Relaxed structures: Mo3Ga

In Mo3Ga, one Ga atom in 8 was replaced by Zn or Ge. All runs used one cell of 32 atoms, in which the atoms and the lattice relaxed.

Zn substituting for Ga in Mo3Ga (Pm-3n), 1 in 8, relaxed in PBEsol (GPAW):
{"group": "Im-3", "cell": {"a": 9.824}, "sites": [["Ga", "6b", 0, 0, 0.5], ["Ga", "8c", 0.25, 0.25, 0.25], ["Mo", "24g", 0, 0.1248, 0.2494], ["Mo", "24g", 0, 0.3749, 0.2499], ["Zn", "2a", 0, 0, 0]]}

Ge substituting for Ga in Mo3Ga (Pm-3n), 1 in 8, relaxed in PBEsol (GPAW):
{"group": "Im-3", "cell": {"a": 9.828}, "sites": [["Ga", "6b", 0, 0, 0.5], ["Ga", "8c", 0.25, 0.25, 0.25], ["Ge", "2a", 0, 0, 0], ["Mo", "24g", 0, 0.125, 0.2499], ["Mo", "24g", 0, 0.3751, 0.2502]]}
